Relaxed structures: ZrRuSi

In ZrRuSi, every Ru atom was replaced by Ni, Pd or Ir. Each began in the structure of ZrRuSi, and the atoms and the lattice relaxed within its symmetry.

ZrRuSi (P-62m), unstable to distortion according to a learned potential, relaxed in SG4 (VASP):
{"group": "P-62m", "cell": {"a": 6.646, "c": 3.666}, "sites": [["Ru", "3g", 0, 0.2441, 0.5], ["Si", "1a", 0, 0, 0], ["Si", "2d", "1/3", "2/3", 0.5], ["Zr", "3f", 0, 0.5854, 0]]}

ZrNiSi (P-62m), relaxed in PBEsol (VASP):
{"group": "P-62m", "cell": {"a": 6.335, "c": 3.79}, "sites": [["Ni", "3g", 0, 0.2438, 0.5], ["Si", "1a", 0, 0, 0], ["Si", "2d", "1/3", "2/3", 0.5], ["Zr", "3f", 0, 0.5807, 0]]}

ZrNiSi (P-62m), relaxed in SG4 (VASP):
{"group": "P-62m", "cell": {"a": 6.336, "c": 3.79}, "sites": [["Ni", "3g", 0, 0.2437, 0.5], ["Si", "1a", 0, 0, 0], ["Si", "2d", "1/3", "2/3", 0.5], ["Zr", "3f", 0, 0.5806, 0]]}

ZrPdSi (P-62m), relaxed in SG4 (VASP):
{"group": "P-62m", "cell": {"a": 6.593, "c": 3.854}, "sites": [["Pd", "3g", 0, 0.2524, 0.5], ["Si", "1a", 0, 0, 0], ["Si", "2d", "1/3", "2/3", 0.5], ["Zr", "3f", 0, 0.5856, 0]]}

ZrIrSi (P-62m), relaxed in SG4 (VASP):
{"group": "P-62m", "cell": {"a": 6.435, "c": 3.942}, "sites": [["Ir", "3g", 0, 0.2465, 0.5], ["Si", "1a", 0, 0, 0], ["Si", "2d", "1/3", "2/3", 0.5], ["Zr", "3f", 0, 0.5761, 0]]}

ZrNiSi (P-62m), held on the lattice of ZrRuSi, relaxed in r2SCAN (our DFT code):
{"group": "P-62m", "cell": {"a": 6.686, "c": 3.688}, "sites": [["Ni", "3g", 0, 0.2505, 0.5], ["Si", "1a", 0, 0, 0], ["Si", "2d", "1/3", "2/3", 0.5], ["Zr", "3f", 0, 0.5891, 0]]}

ZrNiSi (P-62m), held on the lattice of ZrRuSi, relaxed in PBEsol (VASP):
{"group": "P-62m", "cell": {"a": 6.646, "c": 3.668}, "sites": [["Ni", "3g", 0, 0.2499, 0.5], ["Si", "1a", 0, 0, 0], ["Si", "2d", "1/3", "2/3", 0.5], ["Zr", "3f", 0, 0.5883, 0]]}

ZrNiSi (P-62m), held on the lattice of ZrRuSi, relaxed in SG4 (VASP):
{"group": "P-62m", "cell": {"a": 6.646, "c": 3.665}, "sites": [["Ni", "3g", 0, 0.2495, 0.5], ["Si", "1a", 0, 0, 0], ["Si", "2d", "1/3", "2/3", 0.5], ["Zr", "3f", 0, 0.5883, 0]]}
